Trigonal V6ReO12 from first principles

The starting structure is that of In6ReO12 (R-3), with In replaced by V.

VASP relaxed the atoms and the lattice in PBE+U, with PBE PAW potentials (O, V_pv, Re), a 520 eV cutoff, Gaussian smearing of 0.05 eV, U = 3.25 eV on V d and 4×4×4 k-points along the computed cell's own vectors. r2SCAN was run once at that geometry, with no U, from the same starting spins. The spins are collinear and spin–orbit coupling is left out, so no moment has an orbital part. An atom's moment is the part within a sphere round it, so the atoms' moments needn't add up to the cell's. In a test, such moments on V to Ni lay typically 0.2 to 0.4 μB from measured ordered moments. In a test, a search of spin orders like the one below ended with antiparallel spins for three in four known antiferromagnets, and with parallel ones for seven in eight ferromagnets.

Computing times, on virtual CPUs of a shared Intel Xeon server
Method | k-points | Work | Runs | Total CPU time
PBE+U (VASP) | 4×4×4 | 1 cell of 19 atoms, relaxed | 10 | 2.6 h
r2SCAN (VASP) | 4×4×4 | 1 cell of 19 atoms, fixed geometry | 1 | 30 min
A total includes any relaxation, mostly from another method's geometry, and further runs for band edges, spin states, other properties or references, whose cells and meshes can differ.

The PBE+U formation energy is against the pure elements, each relaxed by the same method but with no U on V. It includes the fitted corrections of Wang et al. (2021) that the Materials Project uses: −0.687 eV for each O and −1.700 eV for each V. In a test on known compounds, such values lay typically 0.05 eV per atom from measured enthalpies, and over 0.18 in one case of ten. It doesn't show whether the crystal is stable against other compounds.

Net spin moment of the 19-atom cell: PBE+U gives 1.00 μB, r2SCAN gives 1.01 μB
Formation energy: PBE+U gives −2.388 eV/atom
Volume: PBE+U gives 10.69 Å³ per atom

In PBE+U the state given has antiparallel spins that don't cancel, and a gap at the computed k-points. Its spins started with sizes of 3 μB on V and 1 μB on Re. The crystal was first relaxed from a start with parallel spins, and two other patterns of signs were then tried at that geometry. The lower lay 2 meV per atom of Re or V below the first state, so it was relaxed in its turn and is the one given. The first had parallel spins, with a net moment of 13.00 μB for this cell. So small a difference leaves the true order open. The relaxation kept the symmetry of the atoms and their starting spins. Any distortions of under 0.02 Å were then averaged out.

The crystal is trigonal (R-3). Its 19-atom cell in extended XYZ format, in Å:
19
Lattice="4.5593 2.6323 2.8194 -4.5593 2.6323 2.8194 0 -5.2646 2.8194" pbc="T T T"
O 1.841 -0.196 3.32
O -0.75 1.692 3.32
O -1.09 -1.496 3.32
O -1.841 0.196 5.138
O 0.75 -1.692 5.138
O 1.09 1.496 5.138
O -2.915 -2.752 4.609
O 0.926 -3.9 3.85
O -3.841 1.148 3.85
O 2.915 2.752 3.85
O -0.926 3.9 4.609
O 3.841 -1.148 4.609
V 2.098 -0.239 5.412
V -0.842 1.936 5.412
V -1.256 -1.697 5.412
V -2.098 0.239 3.047
V 0.842 -1.936 3.047
V 1.256 1.697 3.047
Re 0 0 0

Spin moments in μB, in the same order of atoms:
PBE+U: 0.00 0.00 0.00 0.00 0.00 0.00 −0.02 0.05 0.05 0.05 −0.02 −0.02 1.87 1.87 1.87 −1.83 −1.83 −1.83 0.75
r2SCAN: 0.00 0.00 0.00 0.00 0.00 0.00 −0.04 0.06 0.06 0.06 −0.04 −0.04 1.74 1.74 1.74 −1.74 −1.74 −1.74 0.94